Relaxed structures: ScInN2

In ScInN2, every Sc atom was replaced by Al, Ga or Y. Each began in the structure of ScInN2, and the atoms and the lattice relaxed within its symmetry.

GaInN2 (R-3m), held on the lattice of ScInN2, relaxed in PBE (VASP):
{"group": "R-3m", "cell": {"a": 3.286, "c": 15.766}, "sites": [["Ga", "3b", 0, 0, 0.5], ["In", "3a", 0, 0, 0], ["N", "6c", 0, 0, 0.2425]]}
